Relaxed structures: Ta3Ge5As

In Ta3Ge5As, every Ta atom was replaced by Ti, Nb or W. Each began in the structure of Ta3Ge5As, and the atoms and the lattice relaxed within its symmetry.

Ta3Ge5As (C2), relaxed in r2SCAN (our DFT code):
{"group": "C2", "cell": {"a": 4.988, "b": 8.653, "c": 6.727, "beta": 90.54}, "sites": [["As", "2a", 0, 0.161, 0], ["Ge", "2a", 0, 0.8369, 0], ["Ge", "4c", 0.2459, 0.917, 0.3337], ["Ge", "4c", 0.248, 0.5823, 0.3383], ["Ta", "2a", 0, 0.502, 0], ["Ta", "4c", 0.2484, 0.2507, 0.329]]}

Ta3Ge5As (C2), relaxed in optPBE-vdW (VASP):
{"group": "C2", "cell": {"a": 5.052, "b": 8.765, "c": 6.805, "beta": 90.56}, "sites": [["As", "2a", 0, 0.1617, 0], ["Ge", "2a", 0, 0.8353, 0], ["Ge", "4c", 0.2466, 0.5828, 0.3385], ["Ge", "4c", 0.2471, 0.9167, 0.3333], ["Ta", "2a", 0, 0.5016, 0], ["Ta", "4c", 0.2485, 0.2512, 0.3297]]}

Ta3Ge5As (C2), relaxed in LDA (VASP):
{"group": "C2", "cell": {"a": 4.939, "b": 8.565, "c": 6.696, "beta": 90.56}, "sites": [["As", "2a", 0, 0.1616, 0], ["Ge", "2a", 0, 0.836, 0], ["Ge", "4c", 0.2467, 0.9167, 0.3337], ["Ge", "4c", 0.2476, 0.5829, 0.3379], ["Ta", "2a", 0, 0.5017, 0], ["Ta", "4c", 0.2482, 0.2507, 0.3289]]}

Ta3Ge5As (C2), relaxed in r2SCAN+SOC (our DFT code):
{"group": "C2", "cell": {"a": 4.986, "b": 8.65, "c": 6.729, "beta": 90.55}, "sites": [["As", "2a", 0, 0.161, 0], ["Ge", "2a", 0, 0.8368, 0], ["Ge", "4c", 0.2459, 0.917, 0.3336], ["Ge", "4c", 0.248, 0.5823, 0.3384], ["Ta", "2a", 0, 0.502, 0], ["Ta", "4c", 0.2484, 0.2508, 0.329]]}

Ta3Ge5As (C2), relaxed in HSE06 (our DFT code):
{"group": "C2", "cell": {"a": 4.976, "b": 8.633, "c": 6.716, "beta": 90.55}, "sites": [["As", "2a", 0, 0.1606, 0], ["Ge", "2a", 0, 0.837, 0], ["Ge", "4c", 0.2457, 0.917, 0.3337], ["Ge", "4c", 0.2483, 0.5825, 0.3381], ["Ta", "2a", 0, 0.5021, 0], ["Ta", "4c", 0.2481, 0.2506, 0.3285]]}

Ta3Ge5As (C2), relaxed in HISS (our DFT code):
{"group": "C2", "cell": {"a": 4.954, "b": 8.597, "c": 6.68, "beta": 90.54}, "sites": [["As", "2a", 0, 0.1603, 0], ["Ge", "2a", 0, 0.8374, 0], ["Ge", "4c", 0.2453, 0.9172, 0.3337], ["Ge", "4c", 0.2486, 0.5823, 0.3382], ["Ta", "2a", 0, 0.5022, 0], ["Ta", "4c", 0.2481, 0.2506, 0.3285]]}

Ti3Ge5As (C2), relaxed in PBEsol (our DFT code):
{"group": "C2", "cell": {"a": 4.88, "b": 8.465, "c": 6.729, "beta": 90.36}, "sites": [["As", "2a", 0, 0.1644, 0], ["Ge", "2a", 0, 0.8352, 0], ["Ge", "4c", 0.2443, 0.5836, 0.3367], ["Ge", "4c", 0.246, 0.9168, 0.3348], ["Ti", "2a", 0, 0.4978, 0], ["Ti", "4c", 0.2446, 0.2509, 0.3289]]}

Ti3Ge5As (C2), relaxed in optPBE-vdW (VASP):
{"group": "C2", "cell": {"a": 4.986, "b": 8.645, "c": 6.831, "beta": 90.42}, "sites": [["As", "2a", 0, 0.1649, 0], ["Ge", "2a", 0, 0.8348, 0], ["Ge", "4c", 0.2427, 0.5839, 0.3371], ["Ge", "4c", 0.2469, 0.9164, 0.3347], ["Ti", "2a", 0, 0.4974, 0], ["Ti", "4c", 0.2444, 0.2512, 0.329]]}

Ti3Ge5As (C2), relaxed in LDA (VASP):
{"group": "C2", "cell": {"a": 4.855, "b": 8.421, "c": 6.695, "beta": 90.36}, "sites": [["As", "2a", 0, 0.1647, 0], ["Ge", "2a", 0, 0.8348, 0], ["Ge", "4c", 0.2439, 0.5839, 0.3366], ["Ge", "4c", 0.2465, 0.9166, 0.3349], ["Ti", "2a", 0, 0.4977, 0], ["Ti", "4c", 0.2445, 0.2509, 0.3289]]}

Ti3Ge5As (C2), relaxed in r2SCAN+SOC (our DFT code):
{"group": "C2", "cell": {"a": 4.923, "b": 8.537, "c": 6.756, "beta": 90.4}, "sites": [["As", "2a", 0, 0.1639, 0], ["Ge", "2a", 0, 0.8363, 0], ["Ge", "4c", 0.2446, 0.5832, 0.337], ["Ge", "4c", 0.2454, 0.9169, 0.3349], ["Ti", "2a", 0, 0.4976, 0], ["Ti", "4c", 0.2444, 0.251, 0.3288]]}

Ti3Ge5As (C2), relaxed in HSE06 (our DFT code):
{"group": "C2", "cell": {"a": 4.904, "b": 8.505, "c": 6.721, "beta": 90.41}, "sites": [["As", "2a", 0, 0.1633, 0], ["Ge", "2a", 0, 0.836, 0], ["Ge", "4c", 0.2447, 0.5835, 0.3366], ["Ge", "4c", 0.2449, 0.9172, 0.3348], ["Ti", "2a", 0, 0.4966, 0], ["Ti", "4c", 0.2432, 0.2514, 0.3285]]}

Ti3Ge5As (C2), relaxed in HISS (our DFT code):
{"group": "C2", "cell": {"a": 4.883, "b": 8.466, "c": 6.671, "beta": 90.44}, "sites": [["As", "2a", 0, 0.1626, 0], ["Ge", "2a", 0, 0.8365, 0], ["Ge", "4c", 0.2442, 0.9174, 0.3348], ["Ge", "4c", 0.245, 0.5833, 0.3366], ["Ti", "2a", 0, 0.496, 0], ["Ti", "4c", 0.2424, 0.2516, 0.3283]]}

Nb3Ge5As (C2), relaxed in PBEsol (our DFT code):
{"group": "C2", "cell": {"a": 4.954, "b": 8.582, "c": 6.741, "beta": 90.51}, "sites": [["As", "2a", 0, 0.162, 0], ["Ge", "2a", 0, 0.8365, 0], ["Ge", "4c", 0.2462, 0.9168, 0.3339], ["Ge", "4c", 0.2479, 0.5827, 0.3377], ["Nb", "2a", 0, 0.5016, 0], ["Nb", "4c", 0.2482, 0.2504, 0.3288]]}

Nb3Ge5As (C2), relaxed in optPBE-vdW (VASP):
{"group": "C2", "cell": {"a": 5.049, "b": 8.751, "c": 6.828, "beta": 90.51}, "sites": [["As", "2a", 0, 0.1624, 0], ["Ge", "2a", 0, 0.8357, 0], ["Ge", "4c", 0.2466, 0.5828, 0.3381], ["Ge", "4c", 0.247, 0.9166, 0.3337], ["Nb", "2a", 0, 0.5016, 0], ["Nb", "4c", 0.2484, 0.2508, 0.3294]]}

Nb3Ge5As (C2), relaxed in LDA (VASP):
{"group": "C2", "cell": {"a": 4.944, "b": 8.565, "c": 6.728, "beta": 90.49}, "sites": [["As", "2a", 0, 0.1619, 0], ["Ge", "2a", 0, 0.8364, 0], ["Ge", "4c", 0.2465, 0.9167, 0.3339], ["Ge", "4c", 0.2479, 0.5828, 0.3376], ["Nb", "2a", 0, 0.5016, 0], ["Nb", "4c", 0.2482, 0.2505, 0.3289]]}

Nb3Ge5As (C2), relaxed in r2SCAN+SOC (our DFT code):
{"group": "C2", "cell": {"a": 4.994, "b": 8.654, "c": 6.761, "beta": 90.49}, "sites": [["As", "2a", 0, 0.1614, 0], ["Ge", "2a", 0, 0.8373, 0], ["Ge", "4c", 0.2458, 0.9169, 0.3339], ["Ge", "4c", 0.2481, 0.5824, 0.3381], ["Nb", "2a", 0, 0.5018, 0], ["Nb", "4c", 0.2483, 0.2505, 0.3288]]}

Nb3Ge5As (C2), relaxed in HSE06 (our DFT code):
{"group": "C2", "cell": {"a": 4.969, "b": 8.61, "c": 6.734, "beta": 90.49}, "sites": [["As", "2a", 0, 0.1611, 0], ["Ge", "2a", 0, 0.8373, 0], ["Ge", "4c", 0.2458, 0.9169, 0.3339], ["Ge", "4c", 0.2484, 0.5826, 0.3378], ["Nb", "2a", 0, 0.502, 0], ["Nb", "4c", 0.2482, 0.2503, 0.3282]]}

Nb3Ge5As (C2), relaxed in HISS (our DFT code):
{"group": "C2", "cell": {"a": 4.949, "b": 8.576, "c": 6.699, "beta": 90.49}, "sites": [["As", "2a", 0, 0.1607, 0], ["Ge", "2a", 0, 0.8378, 0], ["Ge", "4c", 0.2453, 0.917, 0.3339], ["Ge", "4c", 0.2487, 0.5824, 0.3379], ["Nb", "2a", 0, 0.502, 0], ["Nb", "4c", 0.2483, 0.2503, 0.3282]]}

W3Ge5As (C2), relaxed in PBEsol (our DFT code):
{"group": "C2", "cell": {"a": 4.8, "b": 8.305, "c": 6.825, "beta": 90.84}, "sites": [["As", "2a", 0, 0.1632, 0], ["Ge", "2a", 0, 0.8336, 0], ["Ge", "4c", 0.2482, 0.9167, 0.3339], ["Ge", "4c", 0.2486, 0.0825, 0.6622], ["W", "2a", 0, 0.5018, 0], ["W", "4c", 0.2497, 0.7515, 0.6691]]}

W3Ge5As (C2), relaxed in optPBE-vdW (VASP):
{"group": "C2", "cell": {"a": 4.903, "b": 8.48, "c": 6.891, "beta": 90.75}, "sites": [["As", "2a", 0, 0.1629, 0], ["Ge", "2a", 0, 0.8324, 0], ["Ge", "4c", 0.2485, 0.9167, 0.3334], ["Ge", "4c", 0.2495, 0.0824, 0.6616], ["W", "2a", 0, 0.502, 0], ["W", "4c", 0.2492, 0.7522, 0.6678]]}

W3Ge5As (C2), relaxed in LDA (VASP):
{"group": "C2", "cell": {"a": 4.781, "b": 8.276, "c": 6.808, "beta": 90.82}, "sites": [["As", "2a", 0, 0.1635, 0], ["Ge", "2a", 0, 0.8333, 0], ["Ge", "4c", 0.2486, 0.9166, 0.334], ["Ge", "4c", 0.2487, 0.0827, 0.6623], ["W", "2a", 0, 0.5015, 0], ["W", "4c", 0.2495, 0.7516, 0.669]]}

W3Ge5As (C2), relaxed in r2SCAN+SOC (our DFT code):
{"group": "C2", "cell": {"a": 4.824, "b": 8.352, "c": 6.831, "beta": 90.81}, "sites": [["As", "2a", 0, 0.1627, 0], ["Ge", "2a", 0, 0.8338, 0], ["Ge", "4c", 0.2477, 0.9167, 0.3338], ["Ge", "4c", 0.2491, 0.0822, 0.6616], ["W", "2a", 0, 0.5023, 0], ["W", "4c", 0.2498, 0.7517, 0.6689]]}

W3Ge5As (C2), relaxed in HSE06 (our DFT code):
{"group": "C2", "cell": {"a": 4.801, "b": 8.319, "c": 6.823, "beta": 90.86}, "sites": [["As", "2a", 0, 0.1621, 0], ["Ge", "2a", 0, 0.834, 0], ["Ge", "4c", 0.2474, 0.9167, 0.3338], ["Ge", "4c", 0.2483, 0.0822, 0.6618], ["W", "2a", 0, 0.5027, 0], ["W", "4c", 0.2498, 0.2517, 0.3306]]}

W3Ge5As (C2), relaxed in HISS (our DFT code):
{"group": "C2", "cell": {"a": 4.777, "b": 8.286, "c": 6.777, "beta": 90.88}, "sites": [["As", "2a", 0, 0.1612, 0], ["Ge", "2a", 0, 0.8344, 0], ["Ge", "4c", 0.2468, 0.9169, 0.3337], ["Ge", "4c", 0.2482, 0.082, 0.6615], ["W", "2a", 0, 0.5033, 0], ["W", "4c", 0.2494, 0.2517, 0.3304]]}

W3Ge5As (C2), held on the lattice of Ta3Ge5As, relaxed in r2SCAN (our DFT code):
{"group": "C2", "cell": {"a": 4.987, "b": 8.652, "c": 6.727, "beta": 90.54}, "sites": [["As", "2a", 0, 0.159, 0], ["Ge", "2a", 0, 0.8307, 0], ["Ge", "4c", 0.2488, 0.5825, 0.3398], ["Ge", "4c", 0.2498, 0.9155, 0.3321], ["W", "2a", 0, 0.5061, 0], ["W", "4c", 0.2494, 0.2541, 0.3318]]}

W3Ge5As (C2), held on the lattice of Ta3Ge5As, relaxed in PBEsol (our DFT code):
{"group": "C2", "cell": {"a": 4.955, "b": 8.594, "c": 6.716, "beta": 90.57}, "sites": [["As", "2a", 0, 0.1611, 0], ["Ge", "2a", 0, 0.8315, 0], ["Ge", "4c", 0.2492, 0.5827, 0.3386], ["Ge", "4c", 0.2492, 0.916, 0.3327], ["W", "2a", 0, 0.5039, 0], ["W", "4c", 0.2495, 0.2531, 0.332]]}

W3Ge5As (C2), held on the lattice of Ta3Ge5As, relaxed in optPBE-vdW (VASP):
{"group": "C2", "cell": {"a": 5.052, "b": 8.764, "c": 6.805, "beta": 90.56}, "sites": [["As", "2a", 0, 0.1594, 0], ["Ge", "2a", 0, 0.8286, 0], ["Ge", "4c", 0.2485, 0.5826, 0.3401], ["Ge", "4c", 0.2489, 0.4153, 0.6686], ["W", "2a", 0, 0.5059, 0], ["W", "4c", 0.2499, 0.7551, 0.6669]]}

W3Ge5As (C2), held on the lattice of Ta3Ge5As, relaxed in LDA (VASP):
{"group": "C2", "cell": {"a": 4.939, "b": 8.565, "c": 6.696, "beta": 90.56}, "sites": [["As", "2a", 0, 0.1611, 0], ["Ge", "2a", 0, 0.8309, 0], ["Ge", "4c", 0.249, 0.5828, 0.3387], ["Ge", "4c", 0.2499, 0.4157, 0.6674], ["W", "2a", 0, 0.5042, 0], ["W", "4c", 0.2496, 0.2533, 0.3319]]}

W3Ge5As (C2), held on the lattice of Ta3Ge5As, relaxed in r2SCAN+SOC (our DFT code):
{"group": "C2", "cell": {"a": 4.986, "b": 8.65, "c": 6.729, "beta": 90.55}, "sites": [["As", "2a", 0, 0.1592, 0], ["Ge", "2a", 0, 0.8309, 0], ["Ge", "4c", 0.2488, 0.5824, 0.3397], ["Ge", "4c", 0.2497, 0.9156, 0.3321], ["W", "2a", 0, 0.5059, 0], ["W", "4c", 0.2493, 0.254, 0.3319]]}

W3Ge5As (C2), held on the lattice of Ta3Ge5As, relaxed in HSE06 (our DFT code):
{"group": "C2", "cell": {"a": 4.976, "b": 8.633, "c": 6.715, "beta": 90.55}, "sites": [["As", "2a", 0, 0.1575, 0], ["Ge", "2a", 0, 0.8302, 0], ["Ge", "4c", 0.2494, 0.5826, 0.3401], ["Ge", "4c", 0.2499, 0.4152, 0.6682], ["W", "2a", 0, 0.5072, 0], ["W", "4c", 0.2491, 0.2547, 0.3311]]}

W3Ge5As (C2), held on the lattice of Ta3Ge5As, relaxed in HISS (our DFT code):
{"group": "C2", "cell": {"a": 4.955, "b": 8.598, "c": 6.679, "beta": 90.54}, "sites": [["As", "2a", 0, 0.1564, 0], ["Ge", "2a", 0, 0.8307, 0], ["Ge", "4c", 0.2495, 0.9154, 0.3317], ["Ge", "4c", 0.2497, 0.5823, 0.3405], ["W", "2a", 0, 0.5078, 0], ["W", "4c", 0.2489, 0.2549, 0.3309]]}
